Orthorhombic Sr2HfZrO6 from first principles

Sr2HfZrO6 was derived from Sr2HfZrO6 (C2/m; itself made from SrZrO3 by substitution) by rearranging the Zr and Hf atoms into a pattern of space group Pmma.

Method
The geometry is from PBEsol (VASP, 520 eV cutoff) under symmetry constraints. Single-point runs followed with the hybrid HSE06@PBE (GPAW). Values from the machine-learned potential MACE-MPA-0 follow a separate relaxation.

Computing times, on virtual CPUs of a shared server
Method | k-points | One run
PBEsol (VASP) | 4×4×3 | not given
HSE06@PBE (GPAW) | 2×2×2 | 3.8 min on 6 CPUs
MACE-MPA-0 | n/a | under 1 s on 1 CPU
One run is the wall time to compute the 20-atom cell from scratch, at fixed geometry with those k-points, plus any analysis of its bands, orbitals and charges, which differs between methods.

Structure
data_Sr2HfZrO6
_symmetry_space_group_name_H-M 'Pmma'
_symmetry_Int_Tables_number 51
_cell_length_a 8.115
_cell_length_b 5.779
_cell_length_c 5.8
_cell_angle_alpha 90
_cell_angle_beta 90
_cell_angle_gamma 90
loop_
_atom_site_label
_atom_site_fract_x
_atom_site_fract_y
_atom_site_fract_z
O1 0.25 0 0.5819
O2 0.75 0.5 0.0797
O3 0.0443 0.2513 0.2486
Sr1 0.25 0 0.0103
Sr2 0.25 0.5 0.4896
Zr1 0 0 0.5
Hf1 0 0.5 0

Sr has 5 O at 2.49 to 2.61 Å; Hf has 6 O at 2.07 to 2.08 Å; Zr has 6 O at 2.08 to 2.09 Å.

Stability
At 0 K, MACE-MPA-0 finds it unstable, with imaginary vibration at the zone centre (down to 63i cm⁻¹).

Properties
Property | PBEsol | HSE06@PBE | MACE-MPA-0
Band gap (eV) | 3.75 | 5.67 | n/a
Formation energy (eV/atom) | −3.459 | n/a | −3.477
Volume per atom (Å³) | 13.60 | n/a | 14.18
Harmonic-mean electron mass (m_e) | 0.598 | n/a | n/a

In PBEsol the gap is direct in this ordered cell; the valence edge is mainly O p; the conduction edge is mainly Zr d and Hf d.